Relaxed structures: GeO2

One point defect at a time was put into GeO2: O interstitial; H interstitial. The perfect cell has 24 atoms. Its lattice was held, and the atoms relaxed.

GeO2 (Pna21), relaxed in r2SCAN (our DFT code):
{"group": "Pna2_1", "cell": {"a": 5.147, "b": 7.118, "c": 5.052}, "sites": [["Ge", "4a", 0.0667, 0.1246, 0.4998], ["O", "4a", 0.0287, 0.08, 0.8376], ["O", "4a", 0.1112, 0.674, 0.9195]]}

GeO2 (Pna21), relaxed in r2SCAN+D3(BJ) (our DFT code):
{"group": "Pna2_1", "cell": {"a": 5.094, "b": 7.032, "c": 5.001}, "sites": [["Ge", "4a", 0.0732, 0.1243, 0.4993], ["O", "4a", 0.0309, 0.0828, 0.841], ["O", "4a", 0.1006, 0.6694, 0.9167]]}

GeO2 (Pna21), relaxed in LDA (CP2K):
{"group": "Pna2_1", "cell": {"a": 5.026, "b": 6.985, "c": 4.939}, "sites": [["Ge", "4a", 0.0721, 0.1243, 0.4991], ["O", "4a", 0.0302, 0.0825, 0.8413], ["O", "4a", 0.1011, 0.6699, 0.9165]]}

A neutral O interstitial in GeO2 (Pna21), 24-atom cell, relaxed in r2SCAN (our DFT code):
25
Lattice="-5.1466 0 -5.0517 5.1466 0 -5.0517 0 -7.1175 5.0517" pbc="T T T"
O 0.411 -2.44 -7.778
Ge -0.334 -0.89 -7.45
O -0.169 -0.542 -5.749
O -0.46 -4.81 -5.306
Ge 0.526 -6.198 -4.882
O -2.189 -1.625 -3.631
O -2.666 -4.37 -3.447
O 2.751 -3.988 -3.425
O 0.309 -6.592 -3.197
O 0.569 -2.241 -2.848
O 3.14 -1.133 -2.844
Ge -3.045 -2.865 -2.672
O -1.921 -0.637 -2.567
Ge 2.249 -2.604 -2.511
Ge -0.151 -0.709 -2.405
O -2.508 -2.973 -1.013
O 2.517 -3.056 -0.849
O 0.105 -0.526 -0.695
O 2.092 -5.95 -0.592
O -3.006 -5.81 -0.343
O -0.412 -4.749 -0.335
Ge 2.978 -4.541 -0.069
Ge 0.479 -6.216 0.027
Ge -2.082 -4.36 -0.044
O 0.486 -6.475 1.754

A neutral O interstitial in GeO2 (Pna21), 24-atom cell, relaxed in PBEsol (our DFT code):
25
Lattice="-5.1612 0 -5.0503 5.1612 0 -5.0503 0 -7.1682 5.0503" pbc="T T T"
O 0.402 -2.467 -7.774
Ge -0.327 -0.898 -7.447
O -0.171 -0.552 -5.732
O -0.467 -4.837 -5.309
Ge 0.512 -6.24 -4.882
O -2.191 -1.65 -3.63
O -2.696 -4.417 -3.437
O 2.765 -4.036 -3.401
O 0.312 -6.629 -3.182
O 0.584 -2.258 -2.863
O 3.153 -1.136 -2.854
Ge -3.057 -2.892 -2.667
O -1.907 -0.653 -2.589
Ge 2.272 -2.621 -2.51
Ge -0.127 -0.713 -2.415
O -2.526 -2.984 -0.994
O 2.528 -3.057 -0.83
O 0.106 -0.537 -0.688
O 2.09 -5.984 -0.621
O -3.023 -5.855 -0.351
O -0.421 -4.777 -0.349
Ge 2.973 -4.571 -0.071
Ge 0.474 -6.251 0.022
Ge -2.101 -4.395 -0.04
O 0.511 -6.504 1.761

A neutral O interstitial in GeO2 (Pna21), 24-atom cell, relaxed in r2SCAN+D3(BJ) (our DFT code):
25
Lattice="-5.0942 0 -5.0015 5.0942 0 -5.0015 0 -7.0323 5.0015" pbc="T T T"
O 0.365 -2.442 -7.712
Ge -0.359 -0.881 -7.376
O -0.173 -0.554 -5.673
O -0.395 -4.729 -5.277
Ge 0.561 -6.133 -4.832
O -2.223 -1.561 -3.624
O -2.588 -4.331 -3.39
O 2.709 -3.972 -3.385
O 0.312 -6.496 -3.145
O 0.505 -2.239 -2.834
O 3.065 -1.103 -2.832
Ge -3.03 -2.826 -2.652
Ge 2.189 -2.582 -2.492
O -1.956 -0.587 -2.544
Ge -0.19 -0.7 -2.374
O -2.482 -2.905 -0.995
O 2.478 -3.01 -0.828
O 0.09 -0.549 -0.664
O 2.124 -5.913 -0.576
O -2.919 -5.776 -0.366
O -0.354 -4.662 -0.345
Ge 2.991 -4.486 -0.068
Ge -2.031 -4.304 -0.055
Ge 0.504 -6.146 0.031
O 0.476 -6.38 1.762

A neutral O interstitial in GeO2 (Pna21), 24-atom cell, relaxed in LDA (CP2K):
25
Lattice="-5.0258 0 -4.9387 5.0258 0 -4.9387 0 -6.9852 4.9387" pbc="T T T"
O 0.35 -2.428 -7.598
Ge -0.351 -0.876 -7.275
O -0.177 -0.544 -5.591
O -0.392 -4.693 -5.194
Ge 0.548 -6.09 -4.766
O -2.197 -1.571 -3.592
O -2.595 -4.312 -3.358
O 2.673 -3.939 -3.34
O 0.318 -6.46 -3.097
O 0.502 -2.219 -2.793
O 3.024 -1.093 -2.795
Ge -2.995 -2.816 -2.625
Ge 2.166 -2.56 -2.46
O -1.92 -0.591 -2.53
Ge -0.175 -0.69 -2.347
O -2.438 -2.89 -0.989
O 2.454 -2.984 -0.813
O 0.082 -0.532 -0.654
O 2.095 -5.867 -0.593
O -2.883 -5.731 -0.358
O -0.348 -4.632 -0.337
Ge 2.941 -4.457 -0.073
Ge -2.006 -4.275 -0.054
Ge 0.499 -6.103 0.03
O 0.499 -6.34 1.741

A neutral H interstitial in GeO2 (Pna21), 24-atom cell, relaxed in r2SCAN (our DFT code):
25
Lattice="-5.1466 0 -5.0517 5.1466 0 -5.0517 0 -7.1175 5.0517" pbc="T T T"
Ge -0.335 -0.918 -7.525
O -0.095 -0.582 -5.818
O -0.412 -4.792 -5.361
Ge 0.492 -6.246 -4.995
O 0.452 -6.684 -3.285
O -2.352 -4.192 -3.337
O 2.84 -4.144 -3.314
H -2.544 -0.445 -3.102
O -4.637 -2.417 -2.883
O 0.599 -2.353 -2.912
O -1.983 -1.232 -2.921
O 3.139 -1.191 -2.908
Ge -2.984 -2.81 -2.495
Ge 2.287 -2.69 -2.514
Ge -0.17 -0.835 -2.51
O -2.645 -3 -0.794
O 2.541 -2.99 -0.798
O -0.07 -0.561 -0.786
O 2.143 -5.914 -0.468
O -0.429 -4.767 -0.436
O -2.979 -5.925 -0.349
Ge 0.472 -6.217 -0.027
Ge -2.087 -4.452 0.023
Ge 3.04 -4.469 -0.011
O 0.24 -6.475 1.707

A neutral H interstitial in GeO2 (Pna21), 24-atom cell, relaxed in PBEsol (our DFT code):
25
Lattice="-5.1612 0 -5.0503 5.1612 0 -5.0503 0 -7.1682 5.0503" pbc="T T T"
Ge -0.312 -0.942 -7.519
O -0.095 -0.591 -5.801
O -0.41 -4.828 -5.325
Ge 0.501 -6.298 -4.995
O 0.565 -6.793 -3.282
O -2.359 -4.23 -3.323
O 2.833 -4.182 -3.308
H -2.618 -0.456 -3.071
O -4.661 -2.474 -2.861
O 0.605 -2.35 -2.929
O -2.013 -1.24 -2.935
O 3.167 -1.19 -2.927
Ge -2.985 -2.829 -2.492
Ge 2.303 -2.695 -2.522
Ge -0.183 -0.829 -2.52
O -2.639 -2.998 -0.781
O 2.56 -2.998 -0.794
O -0.091 -0.567 -0.781
O 2.144 -5.955 -0.474
O -0.433 -4.789 -0.456
O -2.988 -5.957 -0.395
Ge 0.461 -6.25 -0.03
Ge -2.102 -4.48 0.016
Ge 3.041 -4.5 -0.012
O 0.214 -6.492 1.715

A neutral H interstitial in GeO2 (Pna21), 24-atom cell, relaxed in r2SCAN+D3(BJ) (our DFT code):
25
Lattice="-5.0942 0 -5.0015 5.0942 0 -5.0015 0 -7.0323 5.0015" pbc="T T T"
Ge -0.358 -0.911 -7.453
O -0.101 -0.596 -5.744
O -0.352 -4.706 -5.311
Ge 0.526 -6.177 -4.951
O -2.308 -4.157 -3.29
O 2.807 -4.121 -3.271
O 0.5 -6.614 -3.238
H -2.598 -0.394 -3.016
O -4.639 -2.429 -2.861
O 0.538 -2.349 -2.9
O -2.02 -1.186 -2.904
O 3.064 -1.152 -2.905
Ge -2.979 -2.782 -2.471
Ge 2.229 -2.661 -2.499
Ge -0.209 -0.822 -2.487
O -2.616 -2.94 -0.773
O 2.508 -2.933 -0.781
O -0.086 -0.573 -0.762
O 2.174 -5.872 -0.478
O -2.896 -5.879 -0.38
O -0.369 -4.681 -0.446
Ge 0.502 -6.148 -0.028
Ge -2.03 -4.395 0.015
Ge 3.043 -4.41 -0.016
O 0.25 -6.376 1.707

A neutral H interstitial in GeO2 (Pna21), 24-atom cell, relaxed in LDA (CP2K):
25
Lattice="-5.0258 0 -4.9387 5.0258 0 -4.9387 0 -6.9852 4.9387" pbc="T T T"
O 0.426 -2.479 -7.684
Ge -0.325 -0.934 -7.348
O -0.102 -0.567 -5.664
O -0.324 -4.685 -5.159
Ge 0.557 -6.154 -4.898
O 0.695 -6.714 -3.221
O -2.289 -4.13 -3.247
O 2.739 -4.083 -3.239
H -2.757 -0.403 -3.012
O 0.518 -2.296 -2.869
O -2.071 -1.167 -2.888
O 3.05 -1.136 -2.885
Ge 2.194 -2.62 -2.477
Ge -0.264 -0.799 -2.468
Ge -2.931 -2.767 -2.435
O -2.533 -2.898 -0.765
O 2.504 -2.91 -0.781
O -0.114 -0.551 -0.758
O 2.152 -5.823 -0.47
O -2.837 -5.812 -0.431
O -0.347 -4.631 -0.435
Ge 0.498 -6.09 -0.018
Ge -1.994 -4.351 0.011
Ge 3.011 -4.377 -0.015
O 0.221 -6.316 1.693
